Computed properties of Pd2Pt2CoNi (P21/m)

This crystal was derived from Pt2Ni (I4/mmm) by making a 2 + 2 superlattice of Ni and Co (001) planes, then making a 2 + 2 superlattice of Pt and Pd (100) planes.

Method
Our DFT code relaxed the cell in PBEsol, with our DFT code's soft PAW datasets, plane waves to 420 eV, Gaussian smearing of 0.1 eV. That geometry also served for the hybrid HSE06 (our DFT code).

Computing times, on virtual CPUs of a shared AMD EPYC server
Method | k-points | One run
PBEsol (our DFT code) | 11×6×2 | 5.1 min on 6 CPUs
r2SCAN (Quantum ESPRESSO) | 11×6×2 | not given
HSE06 (our DFT code) | 10×6×2 | 8.3 min on 16 CPUs
One run is the wall time to compute the 24-atom cell from scratch, at fixed geometry with those k-points, plus any analysis of its bands, orbitals and charges, which differs between methods.

HSE06 tends to make a metal's bands too wide and its moments too large, so a GGA is often nearer to measurement. Bulk Pd2Pt2CoNi (2 + 2 superlattice) was computed with parallel spins. At its relaxed geometry under PBEsol, the lower of two antiparallel starts ends within 15 meV per magnetic atom, so the true order is left open. The k-mesh alone can make changes of about 3% in the density of states, so its trend here is hardly resolved.

Structure
data_Pd2Pt2CoNi
_symmetry_space_group_name_H-M 'P21/m'
_symmetry_Int_Tables_number 11
_cell_length_a 5.392
_cell_length_b 2.695
_cell_length_c 22.253
_cell_angle_alpha 90
_cell_angle_beta 90
_cell_angle_gamma 90
loop_
_atom_site_label
_atom_site_fract_x
_atom_site_fract_y
_atom_site_fract_z
Co1 0.3618 0.25 0.1256
Co2 0.888 0.25 0.1254
Ni1 0.3688 0.25 0.6242
Ni2 0.1199 0.75 0.3755
Pd1 0.6243 0.75 0.0478
Pt1 0.1259 0.75 0.0455
Pd2 0.3757 0.25 0.4535
Pt2 0.1249 0.75 0.5452
Pd3 0.3764 0.25 0.2976
Pt3 0.8744 0.25 0.2966
Pd4 0.3751 0.25 0.7967
Pt4 0.1247 0.75 0.2058

Properties
Formation energy (eV/atom): PBEsol gives −0.047
Spin moment per atom (μB): PBEsol gives 0.68, HSE06 gives 0.78
Volume per atom (Å³): PBEsol gives 13.48

It has no band gap in PBEsol, and the states at the Fermi level are mainly Ni d, Pt d, Co d and Pd d. It has none in HSE06 either.

Stability
At 0 K, the machine-learned potential PET-OMat-S finds no imaginary vibration at the zone centre.